Crystal record: HfNbCAl (P63mc)

This crystal was modelled from HfNbCSn (P63mc) by replacing Sn by Al.

Method
r2SCAN: meta-GGA DFT (our DFT code), gave the structure
PBEsol: plane-wave DFT (our DFT code), relaxed for itself

Computing times, on virtual CPUs of a shared AMD EPYC server
Method | k-points | One run
r2SCAN (our DFT code) | 14×14×3 | 54 s on 1 CPU
PBEsol (our DFT code) | 14×14×3 | 39 s on 1 CPU
OFR2 (VASP) | 14×14×3 | not given
MS2 (GPAW) | 14×14×3 | not given
HSE06 (our DFT code) | 11×11×3 | 57 s on 6 CPUs
HISS (our DFT code) | 11×11×3 | 51 s on 6 CPUs
PBEsol+DMFT (w2dynamics) | 14×14×4 | not given
One run is the wall time to compute the 8-atom cell from scratch, at fixed geometry with those k-points, plus any analysis of its bands, orbitals and charges, which differs between methods. DMFT's k-points and times are for primitive cells, which can have fewer atoms, and one run covers its bands and all the iterations of its loop.

The formation energy's elemental references include diamond-cubic C. The resistivity is only the part that phonons cause in a perfect, ordered crystal, by the Boltzmann equation with harmonic phonons and no thermal expansion. In tests, half of 74 compounds measured 1.1 to 2 times r2SCAN's value, or 1.2 to 2.1 times PBEsol's, in part from their defects. A quarter measured more, carbides often several times as much, and a few about a third less than was computed. Spin-orbit coupling is left out, and can matter with Hf: in tests with Ta, W, Re, Ir and Pt, leaving it out put the resistivity 4 to 36% low. The mean over directions is the inverse of the mean conductivity, and is near a polycrystal's value.

Structure
data_HfNbCAl
_symmetry_space_group_name_H-M 'P63mc'
_symmetry_Int_Tables_number 186
_cell_length_a 3.169
_cell_length_b 3.169
_cell_length_c 14.203
_cell_angle_alpha 90
_cell_angle_beta 90
_cell_angle_gamma 120
loop_
_atom_site_label
_atom_site_fract_x
_atom_site_fract_y
_atom_site_fract_z
C1 0 0 0.4131
Nb1 0.3333 0.6667 0.3265
Al1 0.6667 0.3333 0.1701
Hf1 0.3333 0.6667 0.0042

Properties
Property | r2SCAN | PBEsol
Formation energy (eV/atom) | −0.724 | −0.674
Volume per atom (Å³) | 15.44 | 15.18
Resistivity from phonons at 300 K (mean over directions), in μΩ cm | 20.0 | 17.8
Bulk modulus (GPa) | n/a | 166

It has no band gap in r2SCAN, and the states at the Fermi level are mainly Nb d and Hf d. It has none in HSE06 or HISS either. Dynamical mean-field theory (PBEsol+DMFT in w2dynamics; U = 3 eV and J = 0.48 eV on Nb d) describes the paramagnet at 600 K. Such results depend on U and J. The paramagnet is a Fermi liquid. It has a mass enhancement of 1.0 and no large unscreened d moment.

Stability
At 0 K, r2SCAN finds no imaginary vibration in a supercell of 400 atoms.